Relaxed structures: Pt3Ni

Shear strain was applied to Pt3Ni between [110] and [001]. The strain is the decrease of the right angle between them, in hundredths of a radian. Only the atoms relaxed in the strained cells.

Pt3Ni (Pm-3m), spin-polarized, relaxed in optB88-vdW (VASP):
{"group": "Pm-3m", "cell": {"a": 3.885}, "sites": [["Ni", "1a", 0, 0, 0], ["Pt", "3c", 0, 0.5, 0.5]]}

Pt3Ni (Pm-3m), spin-polarized, relaxed in r2SCAN+rVV10 (VASP):
{"group": "Pm-3m", "cell": {"a": 3.845}, "sites": [["Ni", "1a", 0, 0, 0], ["Pt", "3c", 0, 0.5, 0.5]]}

Pt3Ni (Pm-3m), spin-polarized, relaxed in vdW-DF-C09 (SIESTA):
{"group": "Pm-3m", "cell": {"a": 3.828}, "sites": [["Ni", "1a", 0, 0, 0], ["Pt", "3c", 0, 0.5, 0.5]]}

Pt3Ni (Pm-3m), +2.25% shear strain between [110] and [001], spin-polarized, relaxed in r2SCAN (our DFT code):
{"group": "C2/m", "cell": {"a": 5.448, "b": 5.448, "c": 3.853, "beta": 91.29}, "sites": [["Ni", "2a", 0, 0, 0], ["Pt", "2b", 0, 0.5, 0], ["Pt", "4f", 0.25, 0.25, 0.5]]}

Pt3Ni (Pm-3m), +2.25% shear strain between [110] and [001], spin-polarized, relaxed in PBEsol (our DFT code):
{"group": "C2/m", "cell": {"a": 5.41, "b": 5.41, "c": 3.826, "beta": 91.29}, "sites": [["Ni", "2a", 0, 0, 0], ["Pt", "2b", 0, 0.5, 0], ["Pt", "4f", 0.25, 0.25, 0.5]]}

Pt3Ni (Pm-3m), +2.25% shear strain between [110] and [001], spin-polarized, relaxed in optB88-vdW (VASP):
{"group": "C2/m", "cell": {"a": 5.494, "b": 5.494, "c": 3.885, "beta": 91.29}, "sites": [["Ni", "2a", 0, 0, 0], ["Pt", "2b", 0, 0.5, 0], ["Pt", "4f", 0.25, 0.25, 0.5]]}

Pt3Ni (Pm-3m), +2.25% shear strain between [110] and [001], spin-polarized, relaxed in r2SCAN+rVV10 (VASP):
{"group": "C2/m", "cell": {"a": 5.438, "b": 5.438, "c": 3.845, "beta": 91.29}, "sites": [["Ni", "2a", 0, 0, 0], ["Pt", "2b", 0, 0.5, 0], ["Pt", "4f", 0.25, 0.25, 0.5]]}

Pt3Ni (Pm-3m), +2.25% shear strain between [110] and [001], spin-polarized, relaxed in HSE06 (our DFT code):
{"group": "C2/m", "cell": {"a": 5.461, "b": 5.46, "c": 3.861, "beta": 91.29}, "sites": [["Ni", "2a", 0, 0, 0], ["Pt", "2b", 0, 0.5, 0], ["Pt", "4f", 0.25, 0.25, 0.5]]}

Pt3Ni (Pm-3m), +2.25% shear strain between [110] and [001], spin-polarized, relaxed in vdW-DF-C09 (SIESTA):
{"group": "C2/m", "cell": {"a": 5.414, "b": 5.414, "c": 3.829, "beta": 91.29}, "sites": [["Ni", "2a", 0, 0, 0], ["Pt", "2b", 0, 0.5, 0], ["Pt", "4f", 0.25, 0.25, 0.5]]}

Pt3Ni (Pm-3m), +4.5% shear strain between [110] and [001], spin-polarized, relaxed in r2SCAN (our DFT code):
{"group": "C2/m", "cell": {"a": 5.449, "b": 5.448, "c": 3.853, "beta": 92.58}, "sites": [["Ni", "2a", 0, 0, 0], ["Pt", "2b", 0, 0.5, 0], ["Pt", "4f", 0.25, 0.25, 0.5]]}

Pt3Ni (Pm-3m), +4.5% shear strain between [110] and [001], spin-polarized, relaxed in PBEsol (our DFT code):
{"group": "C2/m", "cell": {"a": 5.411, "b": 5.41, "c": 3.826, "beta": 92.58}, "sites": [["Ni", "2a", 0, 0, 0], ["Pt", "2b", 0, 0.5, 0], ["Pt", "4f", 0.25, 0.25, 0.5]]}

Pt3Ni (Pm-3m), +4.5% shear strain between [110] and [001], spin-polarized, relaxed in optB88-vdW (VASP):
{"group": "C2/m", "cell": {"a": 5.495, "b": 5.494, "c": 3.886, "beta": 92.58}, "sites": [["Ni", "2a", 0, 0, 0], ["Pt", "2b", 0, 0.5, 0], ["Pt", "4f", 0.25, 0.25, 0.5]]}

Pt3Ni (Pm-3m), +4.5% shear strain between [110] and [001], spin-polarized, relaxed in r2SCAN+rVV10 (VASP):
{"group": "C2/m", "cell": {"a": 5.439, "b": 5.438, "c": 3.846, "beta": 92.58}, "sites": [["Ni", "2a", 0, 0, 0], ["Pt", "2b", 0, 0.5, 0], ["Pt", "4f", 0.25, 0.25, 0.5]]}

Pt3Ni (Pm-3m), +4.5% shear strain between [110] and [001], spin-polarized, relaxed in HSE06 (our DFT code):
{"group": "C2/m", "cell": {"a": 5.462, "b": 5.46, "c": 3.862, "beta": 92.58}, "sites": [["Ni", "2a", 0, 0, 0], ["Pt", "2b", 0, 0.5, 0], ["Pt", "4f", 0.25, 0.25, 0.5]]}

Pt3Ni (Pm-3m), +4.5% shear strain between [110] and [001], spin-polarized, relaxed in vdW-DF-C09 (SIESTA):
{"group": "C2/m", "cell": {"a": 5.415, "b": 5.414, "c": 3.829, "beta": 92.58}, "sites": [["Ni", "2a", 0, 0, 0], ["Pt", "2b", 0, 0.5, 0], ["Pt", "4f", 0.25, 0.25, 0.5]]}

Pt3Ni (Pm-3m), +6.75% shear strain between [110] and [001], spin-polarized, relaxed in r2SCAN (our DFT code):
{"group": "C2/m", "cell": {"a": 5.451, "b": 5.448, "c": 3.855, "beta": 93.87}, "sites": [["Ni", "2a", 0, 0, 0], ["Pt", "2b", 0, 0.5, 0], ["Pt", "4f", 0.25, 0.25, 0.5]]}

Pt3Ni (Pm-3m), +6.75% shear strain between [110] and [001], spin-polarized, relaxed in PBEsol (our DFT code):
{"group": "C2/m", "cell": {"a": 5.413, "b": 5.41, "c": 3.828, "beta": 93.87}, "sites": [["Ni", "2a", 0, 0, 0], ["Pt", "2b", 0, 0.5, 0], ["Pt", "4f", 0.25, 0.25, 0.5]]}

Pt3Ni (Pm-3m), +6.75% shear strain between [110] and [001], spin-polarized, relaxed in optB88-vdW (VASP):
{"group": "C2/m", "cell": {"a": 5.497, "b": 5.494, "c": 3.887, "beta": 93.87}, "sites": [["Ni", "2a", 0, 0, 0], ["Pt", "2b", 0, 0.5, 0], ["Pt", "4f", 0.25, 0.25, 0.5]]}

Pt3Ni (Pm-3m), +6.75% shear strain between [110] and [001], spin-polarized, relaxed in r2SCAN+rVV10 (VASP):
{"group": "C2/m", "cell": {"a": 5.441, "b": 5.438, "c": 3.847, "beta": 93.87}, "sites": [["Ni", "2a", 0, 0, 0], ["Pt", "2b", 0, 0.5, 0], ["Pt", "4f", 0.25, 0.25, 0.5]]}

Pt3Ni (Pm-3m), +6.75% shear strain between [110] and [001], spin-polarized, relaxed in HSE06 (our DFT code):
{"group": "C2/m", "cell": {"a": 5.463, "b": 5.46, "c": 3.863, "beta": 93.87}, "sites": [["Ni", "2a", 0, 0, 0], ["Pt", "2b", 0, 0.5, 0], ["Pt", "4f", 0.25, 0.25, 0.5]]}

Pt3Ni (Pm-3m), +6.75% shear strain between [110] and [001], spin-polarized, relaxed in vdW-DF-C09 (SIESTA):
{"group": "C2/m", "cell": {"a": 5.417, "b": 5.414, "c": 3.83, "beta": 93.87}, "sites": [["Ni", "2a", 0, 0, 0], ["Pt", "2b", 0, 0.5, 0], ["Pt", "4f", 0.25, 0.25, 0.5]]}
